Li2MgNb2O7 (I4/mmm)

This crystal was modelled from Li2SrNb2O7 (I4/mmm) by replacing Sr by Mg.

Method
The geometry is from PBEsol (VASP, 520 eV cutoff) under symmetry constraints. Values from the machine-learned potential SevenNet-l3i5 follow a separate relaxation.

Computing times, on virtual CPUs of a shared server
Method | k-points | One run
PBEsol (VASP) | 7×7×7 | 3.9 min on 4 CPUs
SevenNet-l3i5 | n/a | 1.2 s on 1 CPU
One run is the wall time to compute the 12-atom cell from scratch, at fixed geometry with those k-points, plus any analysis of its bands, orbitals and charges, which differs between methods.

A machine-learned potential finds that this structure, once disturbed, distorts and gains at least 172 meV per atom.

Structure
The crystal is tetragonal, I4/mmm (No. 139), with a = 3.900 Å, c = 18.008 Å. Its sites are Li 4d (0, 1/2, 1/4); O 8g (0, 1/2, 0.0972), 4e (0, 0, 0.2840), 2b (0, 0, 1/2); Mg 2a (0, 0, 0); Nb 4e (0, 0, 0.3889). Li has 4 O at 2.04 Å; Nb has 6 O at 1.89 to 2.00 Å.

Stability
At 0 K, SevenNet-l3i5 finds it unstable, with imaginary vibration at the zone centre (down to 251i cm⁻¹).

Properties
Property | Method and value
Band gap (eV) | PBEsol gives 1.49
Formation energy (eV/atom) | PBEsol gives −2.514, SevenNet-l3i5 gives −2.324
Volume per atom (Å³) | PBEsol gives 11.41, SevenNet-l3i5 gives 12.05
Harmonic-mean electron mass (m_e) | PBEsol gives 0.425

In PBEsol the gap is indirect; the valence edge is mainly O p; the conduction edge is mainly Nb d.